Relaxed structures: SiGe

In SiGe, one Ge atom in 14 was replaced by O, As or Sb. All runs used one cell of 28 atoms, in which the atoms and the lattice relaxed.

O substituting for Ge in SiGe (R-3m), 1 in 14, relaxed in PBEsol (GPAW):
28
Lattice="-5.6897 1.0916 -6.2871 1.9908 -5.42 -6.3646 -4.1077 -4.5746 6.5318" pbc="T T T"
Ge -3.774 -4.385 -9.057
Si -3.798 -4.433 -6.692
Si -5.809 -7.776 -6.632
Si 0.145 -4.264 -6.649
Si -5.71 -1.074 -6.603
Si -3.883 -6.633 -5.902
Si -5.735 -3.338 -5.923
Si -1.868 -3.302 -5.9
Ge 0.026 -6.739 -3.596
Ge -5.543 -3.784 -3.564
Ge -4.178 -6.211 -3.539
Ge -1.805 -3.34 -3.512
Ge -3.741 0.021 -3.527
Ge -7.765 -6.626 -3.168
Ge -1.961 -5.618 -2.687
Ge -7.612 -2.561 -2.696
Ge -3.828 -2.273 -2.698
Ge 0.011 -1.998 -2.708
Ge -4.032 -8.557 -2.552
O -6.418 -5.993 -1.982
Si -6.11 -5.745 -0.347
Si -2.023 -5.548 -0.291
Si -3.923 -2.282 -0.311
Si -4.087 -4.551 0.328
Si -1.984 -1.123 0.389
Si -1.956 -7.715 0.621
Si -7.869 -4.531 0.617
Ge -4.122 -4.369 2.768

As substituting for Ge in SiGe (R-3m), 1 in 14, relaxed in PBEsol (GPAW):
{"group": "R3", "cell": {"a": 10.384, "c": 19.263}, "sites": [["As", "3a", 0, 0, 0.4744], ["Ge", "3a", 0, 0, 0.0966], ["Ge", "9b", 0.0458, 0.8081, 0.1419], ["Ge", "9b", 0.0493, 0.8115, 0.7625], ["Ge", "9b", 0.1388, 0.424, 0.0959], ["Ge", "9b", 0.1454, 0.4295, 0.476], ["Si", "3a", 0, 0, 0.6006], ["Si", "3a", 0, 0, 0.972], ["Si", "9b", 0.0473, 0.8089, 0.2665], ["Si", "9b", 0.0482, 0.8093, 0.6376], ["Si", "9b", 0.1426, 0.4292, 0.6007], ["Si", "9b", 0.1436, 0.4301, 0.9709]]}

Sb substituting for Ge in SiGe (R-3m), 1 in 14, relaxed in PBEsol (GPAW):
{"group": "R3", "cell": {"a": 10.437, "c": 19.364}, "sites": [["Ge", "3a", 0, 0, 0.9036], ["Ge", "9b", 0.046, 0.2343, 0.1914], ["Ge", "9b", 0.0519, 0.2556, 0.5729], ["Ge", "9b", 0.1418, 0.7131, 0.9036], ["Ge", "9b", 0.1421, 0.71, 0.5239], ["Sb", "3a", 0, 0, 0.5259], ["Si", "3a", 0, 0, 0.0284], ["Si", "3a", 0, 0, 0.3926], ["Si", "9b", 0.0475, 0.2373, 0.0671], ["Si", "9b", 0.0483, 0.2391, 0.6968], ["Si", "9b", 0.1412, 0.7153, 0.0278], ["Si", "9b", 0.1431, 0.715, 0.3996]]}
